Relaxed structures: Sr2Rh4ZnGa3

In Sr2Rh4ZnGa3, one Ga atom in 9 (4-fold site) was replaced by Sn or Tl. All runs used one cell of 30 atoms, in which the atoms and the lattice relaxed.

Sr2Rh4ZnGa3 (C222), relaxed in r2SCAN (VASP):
{"group": "C222", "cell": {"a": 6.162, "b": 6.168, "c": 9.958}, "sites": [["Ga", "2d", 0, 0, 0.5], ["Ga", "4k", 0.25, 0.25, 0.1211], ["Rh", "2a", 0, 0, 0], ["Rh", "2b", 0, 0.5, 0], ["Rh", "4k", 0.25, 0.25, 0.3758], ["Sr", "4k", 0.25, 0.25, 0.757], ["Zn", "2c", 0, 0.5, 0.5]]}

Sr2Rh4ZnGa3 (C222), relaxed in PBEsol (VASP):
{"group": "C222", "cell": {"a": 6.114, "b": 6.119, "c": 9.918}, "sites": [["Ga", "2d", 0, 0, 0.5], ["Ga", "4k", 0.25, 0.25, 0.1221], ["Rh", "2a", 0, 0, 0], ["Rh", "2b", 0, 0.5, 0], ["Rh", "4k", 0.25, 0.25, 0.3749], ["Sr", "4k", 0.25, 0.25, 0.7567], ["Zn", "2c", 0, 0.5, 0.5]]}

Sr2Rh4ZnGa3 (C222), relaxed in BEEF-vdW (VASP):
{"group": "C222", "cell": {"a": 6.261, "b": 6.27, "c": 10.075}, "sites": [["Ga", "2d", 0, 0, 0.5], ["Ga", "4k", 0.25, 0.25, 0.1209], ["Rh", "2a", 0, 0, 0], ["Rh", "2b", 0, 0.5, 0], ["Rh", "4k", 0.25, 0.25, 0.3745], ["Sr", "4k", 0.25, 0.25, 0.7577], ["Zn", "2c", 0, 0.5, 0.5]]}

Sn substituting for Ga (4-fold site) in Sr2Rh4ZnGa3 (C222), 1 in 9, relaxed in r2SCAN (VASP):
{"group": "C222", "cell": {"a": 6.186, "b": 18.573, "c": 10.02}, "sites": [["Ga", "4h", 0, 0.3301, 0.5], ["Ga", "4k", 0.25, 0.25, 0.1201], ["Ga", "8l", 0.2499, 0.0833, 0.881], ["Rh", "2a", 0, 0, 0], ["Rh", "2b", 0, 0.5, 0], ["Rh", "4g", 0, 0.1668, 0], ["Rh", "4g", 0, 0.3332, 0], ["Rh", "4k", 0.25, 0.25, 0.3738], ["Rh", "8l", 0.2378, 0.4126, 0.6284], ["Sn", "2d", 0, 0, 0.5], ["Sr", "4k", 0.25, 0.25, 0.7591], ["Sr", "8l", 0.2495, 0.4158, 0.2399], ["Zn", "2c", 0, 0.5, 0.5], ["Zn", "4h", 0, 0.1671, 0.5]]}

Sn substituting for Ga (4-fold site) in Sr2Rh4ZnGa3 (C222), 1 in 9, relaxed in PBEsol (VASP):
{"group": "C222", "cell": {"a": 6.138, "b": 18.421, "c": 9.979}, "sites": [["Ga", "4h", 0, 0.33, 0.5], ["Ga", "4k", 0.25, 0.25, 0.121], ["Ga", "8l", 0.2498, 0.0833, 0.8797], ["Rh", "2a", 0, 0, 0], ["Rh", "2b", 0, 0.5, 0], ["Rh", "4g", 0, 0.1667, 0], ["Rh", "4g", 0, 0.3333, 0], ["Rh", "4k", 0.25, 0.25, 0.3729], ["Rh", "8l", 0.238, 0.4127, 0.6289], ["Sn", "2d", 0, 0, 0.5], ["Sr", "4k", 0.25, 0.25, 0.7591], ["Sr", "8l", 0.2495, 0.4158, 0.24], ["Zn", "2c", 0, 0.5, 0.5], ["Zn", "4h", 0, 0.1671, 0.5]]}

Sn substituting for Ga (4-fold site) in Sr2Rh4ZnGa3 (C222), 1 in 9, relaxed in BEEF-vdW (VASP):
{"group": "C222", "cell": {"a": 6.284, "b": 18.858, "c": 10.145}, "sites": [["Ga", "4h", 0, 0.3305, 0.5], ["Ga", "4k", 0.25, 0.25, 0.1201], ["Ga", "8l", 0.2498, 0.0833, 0.881], ["Rh", "2a", 0, 0, 0], ["Rh", "2b", 0, 0.5, 0], ["Rh", "4g", 0, 0.1668, 0], ["Rh", "4g", 0, 0.3332, 0], ["Rh", "4k", 0.25, 0.25, 0.3727], ["Rh", "8l", 0.2384, 0.4128, 0.6298], ["Sn", "2d", 0, 0, 0.5], ["Sr", "4k", 0.25, 0.25, 0.7596], ["Sr", "8l", 0.2494, 0.4158, 0.2391], ["Zn", "2c", 0, 0.5, 0.5], ["Zn", "4h", 0, 0.167, 0.5]]}

Tl substituting for Ga (4-fold site) in Sr2Rh4ZnGa3 (C222), 1 in 9, relaxed in r2SCAN (VASP):
{"group": "C222", "cell": {"a": 6.198, "b": 18.588, "c": 10.024}, "sites": [["Ga", "4h", 0, 0.3283, 0.5], ["Ga", "4k", 0.25, 0.25, 0.1193], ["Ga", "8l", 0.2495, 0.4165, 0.8817], ["Rh", "2a", 0, 0, 0], ["Rh", "2b", 0, 0.5, 0], ["Rh", "4g", 0, 0.1668, 0], ["Rh", "4g", 0, 0.333, 0], ["Rh", "4k", 0.25, 0.25, 0.3728], ["Rh", "8l", 0.2289, 0.4101, 0.631], ["Sr", "4k", 0.25, 0.25, 0.7592], ["Sr", "8l", 0.2497, 0.4158, 0.2409], ["Tl", "2d", 0, 0, 0.5], ["Zn", "2c", 0, 0.5, 0.5], ["Zn", "4h", 0, 0.1669, 0.5]]}

Tl substituting for Ga (4-fold site) in Sr2Rh4ZnGa3 (C222), 1 in 9, relaxed in PBEsol (VASP):
{"group": "C222", "cell": {"a": 6.146, "b": 18.434, "c": 9.987}, "sites": [["Ga", "4h", 0, 0.3283, 0.5], ["Ga", "4k", 0.25, 0.25, 0.1205], ["Ga", "8l", 0.2497, 0.4165, 0.8807], ["Rh", "2a", 0, 0, 0], ["Rh", "2b", 0, 0.5, 0], ["Rh", "4g", 0, 0.1668, 0], ["Rh", "4g", 0, 0.333, 0], ["Rh", "4k", 0.25, 0.25, 0.372], ["Rh", "8l", 0.2293, 0.4103, 0.6317], ["Sr", "4k", 0.25, 0.25, 0.759], ["Sr", "8l", 0.2498, 0.4158, 0.241], ["Tl", "2d", 0, 0, 0.5], ["Zn", "2c", 0, 0.5, 0.5], ["Zn", "4h", 0, 0.1666, 0.5]]}

Tl substituting for Ga (4-fold site) in Sr2Rh4ZnGa3 (C222), 1 in 9, relaxed in BEEF-vdW (VASP):
{"group": "C222", "cell": {"a": 6.298, "b": 18.885, "c": 10.156}, "sites": [["Ga", "4h", 0, 0.328, 0.5], ["Ga", "4k", 0.25, 0.25, 0.1192], ["Ga", "8l", 0.2498, 0.4165, 0.8818], ["Rh", "2a", 0, 0, 0], ["Rh", "2b", 0, 0.5, 0], ["Rh", "4g", 0, 0.1667, 0], ["Rh", "4g", 0, 0.3331, 0], ["Rh", "4k", 0.25, 0.25, 0.3712], ["Rh", "8l", 0.2282, 0.4098, 0.6326], ["Sr", "4k", 0.25, 0.25, 0.7602], ["Sr", "8l", 0.2491, 0.4156, 0.2396], ["Tl", "2d", 0, 0, 0.5], ["Zn", "2c", 0, 0.5, 0.5], ["Zn", "4h", 0, 0.1668, 0.5]]}
